Relaxed structures: CoPdNi

In CoPdNi, every Ni atom was replaced by Cu, Ge or Pt. Each began in the structure of CoPdNi, and the atoms and the lattice relaxed within its symmetry.

CoPdNi (P3m1), spin-polarized, relaxed in PBE (VASP):
{"group": "P3m1", "cell": {"a": 2.631, "c": 6.305}, "sites": [["Co", "1a", 0, 0, 0.986], ["Ni", "1c", "2/3", "1/3", 0.6817], ["Pd", "1b", "1/3", "2/3", 0.3323]]}

CoPdPt (P3m1), spin-polarized, relaxed in PBE (VASP):
{"group": "P3m1", "cell": {"a": 2.73, "c": 6.6}, "sites": [["Co", "1a", 0, 0, 0.0005], ["Pd", "1b", "1/3", "2/3", 0.3173], ["Pt", "1c", "2/3", "1/3", 0.6822]]}

CoPdPt (P3m1), held on the lattice of CoPdNi, spin-polarized, relaxed in PBE (VASP):
{"group": "P3m1", "cell": {"a": 2.631, "c": 6.305}, "sites": [["Co", "1a", 0, 0, 0.0017], ["Pd", "1b", "1/3", "2/3", 0.3179], ["Pt", "1c", "2/3", "1/3", 0.6803]]}
